Relaxed structures: AlB2N3

The amount of Si in AlB2N3 was varied, by putting it in place of one Al atom in cells of 48 and 24 atoms. In each cell the atoms and the lattice relaxed.

AlB2N3 (P63mc), relaxed in HSE06 (VASP):
{"group": "P6_3mc", "cell": {"a": 2.737, "c": 13.56}, "sites": [["Al", "2b", "1/3", "2/3", 0.5013], ["B", "2b", "1/3", "2/3", 0.1701], ["B", "2b", "1/3", "2/3", 0.8237], ["N", "2b", "1/3", "2/3", 0.0581], ["N", "2b", "1/3", "2/3", 0.3624], ["N", "2b", "1/3", "2/3", 0.7094]]}

AlB2N3 (P63mc), relaxed in r2SCAN0 (VASP):
{"group": "P6_3mc", "cell": {"a": 2.732, "c": 13.517}, "sites": [["Al", "2b", "1/3", "2/3", 0.5014], ["B", "2b", "1/3", "2/3", 0.1699], ["B", "2b", "1/3", "2/3", 0.8238], ["N", "2b", "1/3", "2/3", 0.0577], ["N", "2b", "1/3", "2/3", 0.3628], ["N", "2b", "1/3", "2/3", 0.7094]]}

Si substituting for Al in AlB2N3 (P63mc), 12.5% Si, spin-polarized, relaxed in r2SCAN (our DFT code):
{"group": "P3m1", "cell": {"a": 5.464, "c": 13.628}, "sites": [["Al", "1c", "2/3", "1/3", 0.0012], ["Al", "3d", 0.1666, 0.3332, 0.0015], ["Al", "3d", 0.5036, 0.0072, 0.4987], ["B", "1a", 0, 0, 0.1699], ["B", "1a", 0, 0, 0.8244], ["B", "1c", "2/3", "1/3", 0.3225], ["B", "1c", "2/3", "1/3", 0.6704], ["B", "3d", 0.0004, 0.5002, 0.8241], ["B", "3d", 0.1664, 0.3328, 0.6707], ["B", "3d", 0.169, 0.3381, 0.3234], ["B", "3d", 0.5004, 0.0007, 0.1696], ["N", "1a", 0, 0, 0.0582], ["N", "1a", 0, 0, 0.3672], ["N", "1a", 0, 0, 0.7099], ["N", "1c", "2/3", "1/3", 0.2088], ["N", "1c", "2/3", "1/3", 0.561], ["N", "1c", "2/3", "1/3", 0.8628], ["N", "3d", 0.0013, 0.5006, 0.71], ["N", "3d", 0.0024, 0.5012, 0.3609], ["N", "3d", 0.1635, 0.327, 0.5576], ["N", "3d", 0.166, 0.3321, 0.2094], ["N", "3d", 0.1666, 0.3332, 0.8631], ["N", "3d", 0.5, 0, 0.0581], ["Si", "1a", 0, 0, 0.5017]]}

Si substituting for Al in AlB2N3 (P63mc), 12.5% Si, spin-polarized, relaxed in PBEsol (our DFT code):
{"group": "P3m1", "cell": {"a": 5.452, "c": 13.653}, "sites": [["Al", "1c", "2/3", "1/3", 0.0008], ["Al", "3d", 0.1666, 0.3332, 0.0011], ["Al", "3d", 0.5031, 0.0062, 0.4981], ["B", "1a", 0, 0, 0.1704], ["B", "1a", 0, 0, 0.8242], ["B", "1c", "2/3", "1/3", 0.3226], ["B", "1c", "2/3", "1/3", 0.6706], ["B", "3d", 0.0004, 0.5002, 0.8239], ["B", "3d", 0.1664, 0.3328, 0.6711], ["B", "3d", 0.1688, 0.3376, 0.3235], ["B", "3d", 0.5004, 0.0007, 0.1702], ["N", "1a", 0, 0, 0.0591], ["N", "1a", 0, 0, 0.3671], ["N", "1a", 0, 0, 0.7098], ["N", "1c", "2/3", "1/3", 0.209], ["N", "1c", "2/3", "1/3", 0.5612], ["N", "1c", "2/3", "1/3", 0.8619], ["N", "3d", 0.0012, 0.5006, 0.7098], ["N", "3d", 0.002, 0.501, 0.3604], ["N", "3d", 0.1633, 0.3266, 0.5581], ["N", "3d", 0.166, 0.3319, 0.2097], ["N", "3d", 0.1666, 0.3332, 0.8622], ["N", "3d", 0.5, 0, 0.059], ["Si", "1a", 0, 0, 0.5019]]}

Si substituting for Al in AlB2N3 (P63mc), 12.5% Si, spin-polarized, relaxed in HSE06 (VASP):
{"group": "P3m1", "cell": {"a": 5.444, "c": 13.594}, "sites": [["Al", "1c", "2/3", "1/3", 0.001], ["Al", "3d", 0.1666, 0.3332, 0.0013], ["Al", "3d", 0.5034, 0.0067, 0.4985], ["B", "1a", 0, 0, 0.1703], ["B", "1a", 0, 0, 0.8243], ["B", "1c", "2/3", "1/3", 0.3227], ["B", "1c", "2/3", "1/3", 0.6706], ["B", "3d", 0.0004, 0.5002, 0.824], ["B", "3d", 0.1664, 0.3327, 0.671], ["B", "3d", 0.1688, 0.3375, 0.3236], ["B", "3d", 0.5003, 0.0007, 0.1701], ["N", "1a", 0, 0, 0.0585], ["N", "1a", 0, 0, 0.3673], ["N", "1a", 0, 0, 0.7098], ["N", "1c", "2/3", "1/3", 0.2089], ["N", "1c", "2/3", "1/3", 0.5609], ["N", "1c", "2/3", "1/3", 0.8623], ["N", "3d", 0.0012, 0.5006, 0.7098], ["N", "3d", 0.0021, 0.5011, 0.3608], ["N", "3d", 0.1632, 0.3265, 0.5576], ["N", "3d", 0.166, 0.332, 0.2095], ["N", "3d", 0.1666, 0.3332, 0.8626], ["N", "3d", 0.5, 0, 0.0584], ["Si", "1a", 0, 0, 0.5019]]}

Si substituting for Al in AlB2N3 (P63mc), 12.5% Si, spin-polarized, relaxed in r2SCAN0 (VASP):
{"group": "P3m1", "cell": {"a": 5.434, "c": 13.553}, "sites": [["Al", "1c", "2/3", "1/3", 0.0012], ["Al", "3d", 0.1666, 0.3332, 0.0014], ["Al", "3d", 0.5035, 0.0071, 0.4987], ["B", "1a", 0, 0, 0.1701], ["B", "1a", 0, 0, 0.8245], ["B", "1c", "2/3", "1/3", 0.3228], ["B", "1c", "2/3", "1/3", 0.6705], ["B", "3d", 0.0004, 0.5002, 0.8242], ["B", "3d", 0.1664, 0.3328, 0.6708], ["B", "3d", 0.1689, 0.3378, 0.3236], ["B", "3d", 0.5003, 0.0007, 0.1699], ["N", "1a", 0, 0, 0.0579], ["N", "1a", 0, 0, 0.3675], ["N", "1a", 0, 0, 0.7099], ["N", "1c", "2/3", "1/3", 0.2088], ["N", "1c", "2/3", "1/3", 0.5608], ["N", "1c", "2/3", "1/3", 0.8628], ["N", "3d", 0.0012, 0.5006, 0.7099], ["N", "3d", 0.0023, 0.5011, 0.3611], ["N", "3d", 0.1634, 0.3268, 0.5573], ["N", "3d", 0.166, 0.3321, 0.2094], ["N", "3d", 0.1666, 0.3332, 0.8631], ["N", "3d", 0.5, 0, 0.0578], ["Si", "1a", 0, 0, 0.5018]]}

Si substituting for Al in AlB2N3 (P63mc), 25% Si, spin-polarized, relaxed in r2SCAN (our DFT code):
24
Lattice="2.7188 0 0 -1.3594 2.3545 0 0 0 27.3979" pbc="T T T"
N 0 1.57 0.756
B 0 1.57 2.28
N 1.359 0.785 2.816
B 1.359 0.785 4.375
N 0 1.57 4.894
Si 0 1.57 6.787
N 1.359 0.785 7.713
B 1.359 0.785 9.252
N 0 1.57 9.781
B 0 1.57 11.339
N 1.359 0.785 11.867
Al 1.359 0.785 13.756
N 0 1.57 14.532
B 0 1.57 16.055
N 1.359 0.785 16.592
B 1.359 0.785 18.149
N 0 1.57 18.678
Al 0 1.57 20.566
N 1.359 0.785 21.342
B 1.359 0.785 22.866
N 0 1.57 23.403
B 0 1.57 24.96
N 1.359 0.785 25.489
Al 1.359 0.785 27.377

Si substituting for Al in AlB2N3 (P63mc), 25% Si, spin-polarized, relaxed in PBEsol (our DFT code):
24
Lattice="2.7126 0 0 -1.3563 2.3492 0 0 0 27.4207" pbc="T T T"
N 0 1.566 0.782
B 0 1.566 2.302
N 1.356 0.783 2.837
B 1.356 0.783 4.393
N 0 1.566 4.911
Si 0 1.566 6.783
N 1.356 0.783 7.707
B 1.356 0.783 9.249
N 0 1.566 9.771
B 0 1.566 11.333
N 1.356 0.783 11.853
Al 1.356 0.783 13.75
N 0 1.566 14.547
B 0 1.566 16.068
N 1.356 0.783 16.602
B 1.356 0.783 18.159
N 0 1.566 18.682
Al 0 1.566 20.577
N 1.356 0.783 21.374
B 1.356 0.783 22.895
N 0 1.566 23.429
B 0 1.566 24.986
N 1.356 0.783 25.509
Al 1.356 0.783 27.404

Si substituting for Al in AlB2N3 (P63mc), 25% Si, spin-polarized, relaxed in HSE06 (VASP):
24
Lattice="2.7087 0 0 -1.3543 2.3458 0 0 0 27.3277" pbc="T T T"
N 0 1.564 0.762
B 0 1.564 2.284
N 1.354 0.782 2.814
B 1.354 0.782 4.37
N 0 1.564 4.884
Si 0 1.564 6.767
N 1.354 0.782 7.69
B 1.354 0.782 9.227
N 0 1.564 9.75
B 0 1.564 11.305
N 1.354 0.782 11.827
Al 1.354 0.782 13.714
N 0 1.564 14.495
B 0 1.564 16.017
N 1.354 0.782 16.547
B 1.354 0.782 18.101
N 0 1.564 18.624
Al 0 1.564 20.51
N 1.354 0.782 21.291
B 1.354 0.782 22.814
N 0 1.564 23.344
B 0 1.564 24.898
N 1.354 0.782 25.421
Al 1.354 0.782 27.308

Si substituting for Al in AlB2N3 (P63mc), 25% Si, spin-polarized, relaxed in r2SCAN0 (VASP):
24
Lattice="2.7038 0 0 -1.3519 2.3415 0 0 0 27.2455" pbc="T T T"
N 0 1.561 0.752
B 0 1.561 2.273
N 1.352 0.781 2.804
B 1.352 0.781 4.357
N 0 1.561 4.873
Si 0 1.561 6.747
N 1.352 0.781 7.662
B 1.352 0.781 9.198
N 0 1.561 9.721
B 0 1.561 11.274
N 1.352 0.781 11.799
Al 1.352 0.781 13.676
N 0 1.561 14.446
B 0 1.561 15.967
N 1.352 0.781 16.498
B 1.352 0.781 18.049
N 0 1.561 18.574
Al 0 1.561 20.45
N 1.352 0.781 21.221
B 1.352 0.781 22.742
N 0 1.561 23.273
B 0 1.561 24.825
N 1.352 0.781 25.35
Al 1.352 0.781 27.227
